Relaxed structures: Ga4PAs2Sb

In Ga4PAs2Sb, every Ga atom was replaced by Al or In. Each began in the structure of Ga4PAs2Sb, and the atoms and the lattice relaxed within its symmetry.

Ga4PAs2Sb (P-42m), relaxed in r2SCAN (our DFT code):
{"group": "P-42m", "cell": {"a": 5.734, "c": 5.726}, "sites": [["As", "2e", 0, 0.5, 0], ["Ga", "4n", 0.2627, 0.2627, 0.2465], ["P", "1b", 0.5, 0.5, 0.5], ["Sb", "1c", 0, 0, 0.5]]}

Ga4PAs2Sb (P-42m), relaxed in vdW-DF3-opt2 (Quantum ESPRESSO):
{"group": "P-42m", "cell": {"a": 5.759, "c": 5.743}, "sites": [["As", "2e", 0, 0.5, 0], ["Ga", "4n", 0.2628, 0.2628, 0.2462], ["P", "1b", 0.5, 0.5, 0.5], ["Sb", "1c", 0, 0, 0.5]]}

Al4PAs2Sb (P-42m), relaxed in r2SCAN (our DFT code):
{"group": "P-42m", "cell": {"a": 5.754, "c": 5.749}, "sites": [["Al", "4n", 0.2633, 0.2633, 0.2454], ["As", "2e", 0, 0.5, 0], ["P", "1b", 0.5, 0.5, 0.5], ["Sb", "1c", 0, 0, 0.5]]}

Al4PAs2Sb (P-42m), relaxed in vdW-DF3-opt2 (Quantum ESPRESSO):
{"group": "P-42m", "cell": {"a": 5.77, "c": 5.765}, "sites": [["Al", "4n", 0.2633, 0.2633, 0.2451], ["As", "2e", 0, 0.5, 0], ["P", "1b", 0.5, 0.5, 0.5], ["Sb", "1c", 0, 0, 0.5]]}

In4PAs2Sb (P-42m), relaxed in r2SCAN (our DFT code):
{"group": "P-42m", "cell": {"a": 6.174, "c": 6.165}, "sites": [["As", "2e", 0, 0.5, 0], ["In", "4n", 0.2621, 0.2621, 0.2462], ["P", "1b", 0.5, 0.5, 0.5], ["Sb", "1c", 0, 0, 0.5]]}

In4PAs2Sb (P-42m), relaxed in vdW-DF3-opt2 (Quantum ESPRESSO):
{"group": "P-42m", "cell": {"a": 6.199, "c": 6.182}, "sites": [["As", "2e", 0, 0.5, 0], ["In", "4n", 0.2621, 0.2621, 0.2459], ["P", "1b", 0.5, 0.5, 0.5], ["Sb", "1c", 0, 0, 0.5]]}

Al4PAs2Sb (P-42m), held on the lattice of Ga4PAs2Sb, relaxed in r2SCAN (our DFT code):
{"group": "P-42m", "cell": {"a": 5.734, "c": 5.726}, "sites": [["Al", "4n", 0.2634, 0.2634, 0.2453], ["As", "2e", 0, 0.5, 0], ["P", "1b", 0.5, 0.5, 0.5], ["Sb", "1c", 0, 0, 0.5]]}

Al4PAs2Sb (P-42m), held on the lattice of Ga4PAs2Sb, relaxed in PBEsol (our DFT code):
{"group": "P-42m", "cell": {"a": 5.721, "c": 5.712}, "sites": [["Al", "4n", 0.2637, 0.2637, 0.2454], ["As", "2e", 0, 0.5, 0], ["P", "1b", 0.5, 0.5, 0.5], ["Sb", "1c", 0, 0, 0.5]]}

Al4PAs2Sb (P-42m), held on the lattice of Ga4PAs2Sb, relaxed in vdW-DF3-opt2 (Quantum ESPRESSO):
{"group": "P-42m", "cell": {"a": 5.759, "c": 5.743}, "sites": [["Al", "4n", 0.2633, 0.2633, 0.245], ["As", "2e", 0, 0.5, 0], ["P", "1b", 0.5, 0.5, 0.5], ["Sb", "1c", 0, 0, 0.5]]}
